Relaxed structures: NbOI2

In a sheet of NbOI2, every O atom was replaced by S or Se. Each began in the structure of NbOI2, and the atoms and the in-plane lattice relaxed within its symmetry.

A sheet of NbOI2, relaxed in PBEsol (GPAW) (doubtful):
8
Lattice="3.8914 0 0 0 7.4652 0 0 0 17.5672" pbc="T T F"
I 0.004 0 6.504
I 0.031 3.733 6.923
O 1.938 1.587 8.784
Nb 3.745 1.556 8.784
O 1.938 5.878 8.784
Nb 3.745 5.909 8.784
I 0.031 3.733 10.644
I 0.004 0 11.063

A sheet of NbSI2, relaxed in PBEsol (GPAW) (doubtful):
8
Lattice="4.7736 0 0 0 7.4741 0 0 0 18.0231" pbc="T T F"
I 0.051 0 6.762
I 0.116 3.737 7.157
Nb 4.514 1.581 9.012
S 2.332 1.688 9.012
S 2.332 5.786 9.012
Nb 4.514 5.893 9.012
I 0.116 3.737 10.866
I 0.051 0 11.261
